Relaxed structures: V2AlC

Films of V2AlC with (11-20) faces were cut to different thicknesses. Each has the bulk's composition, and bare surfaces. Indices refer to the conventional cell of the ordered crystal (P63/mmc). The in-plane lattice was held at the bulk's, and all atoms relaxed.

The (11-20) surface of V2AlC (P63/mmc), 4.3 Å film, relaxed in PBEsol (VASP):
24
Lattice="13.0301 0 0 0 4.9896 0 0 0 15.8808" pbc="T T F"
C 0 2.495 6.477
C 6.515 2.495 6.477
Al 9.773 0.7 6.591
Al 3.258 4.29 6.591
V 1.216 1.043 6.78
V 5.299 1.043 6.78
V 7.731 3.946 6.78
V 11.814 3.946 6.78
C 0 0 7.94
C 6.515 0 7.94
V 7.598 1.633 7.94
V 11.947 1.633 7.94
Al 3.258 1.973 7.94
Al 9.773 3.017 7.94
V 1.083 3.357 7.94
V 5.432 3.357 7.94
V 1.216 1.043 9.1
V 5.299 1.043 9.1
V 7.731 3.946 9.1
V 11.814 3.946 9.1
Al 9.773 0.7 9.29
Al 3.258 4.29 9.29
C 0 2.495 9.404
C 6.515 2.495 9.404

The (11-20) surface of V2AlC (P63/mmc), 5.8 Å film, relaxed in PBEsol (VASP):
32
Lattice="13.0301 0 0 0 4.9896 0 0 0 17.3212" pbc="T T F"
C 0 2.495 6.443
C 6.515 2.495 6.443
Al 9.773 0.81 6.565
Al 3.258 4.179 6.565
V 1.209 1.024 6.691
V 5.306 1.024 6.691
V 7.724 3.966 6.691
V 11.821 3.966 6.691
C 0 0 7.872
C 6.515 0 7.872
V 7.58 1.647 7.917
V 11.965 1.647 7.917
V 1.065 3.343 7.917
V 5.45 3.343 7.917
Al 3.258 1.828 8.021
Al 9.773 3.162 8.021
Al 9.773 0.667 9.301
Al 3.258 4.322 9.301
V 1.065 0.848 9.404
V 5.45 0.848 9.404
C 0 2.495 9.449
C 6.515 2.495 9.449
V 7.58 4.142 9.404
V 11.965 4.142 9.404
V 7.724 1.471 10.63
V 11.821 1.471 10.63
V 1.209 3.519 10.63
V 5.306 3.519 10.63
Al 3.258 1.685 10.756
Al 9.773 3.305 10.756
C 0 0 10.878
C 6.515 0 10.878

The (11-20) surface of V2AlC (P63/mmc), 7.2 Å film, relaxed in PBEsol (VASP):
40
Lattice="13.0301 0 0 0 4.9896 0 0 0 18.7616" pbc="T T F"
C 0 2.495 6.451
C 6.515 2.495 6.451
Al 9.773 0.792 6.631
Al 3.258 4.197 6.631
V 1.182 1.009 6.667
V 5.333 1.009 6.667
V 7.697 3.98 6.667
V 11.848 3.98 6.667
C 0 0 7.868
C 6.515 0 7.868
V 7.605 1.653 7.914
V 11.941 1.653 7.914
V 1.09 3.336 7.914
V 5.425 3.336 7.914
Al 3.258 1.764 7.975
Al 9.773 3.226 7.975
V 1.081 0.827 9.381
V 5.434 0.827 9.381
Al 9.773 0.778 9.381
C 0 2.495 9.381
C 6.515 2.495 9.381
Al 3.258 4.212 9.381
V 7.596 4.163 9.381
V 11.949 4.163 9.381
V 7.605 1.653 10.848
V 11.941 1.653 10.848
Al 3.258 1.764 10.787
Al 9.773 3.226 10.787
V 1.09 3.336 10.848
V 5.425 3.336 10.848
C 0 0 10.893
C 6.515 0 10.893
Al 9.773 0.792 12.13
V 1.182 1.009 12.094
V 5.333 1.009 12.094
V 7.697 3.98 12.094
V 11.848 3.98 12.094
Al 3.258 4.197 12.13
C 0 2.495 12.311
C 6.515 2.495 12.311
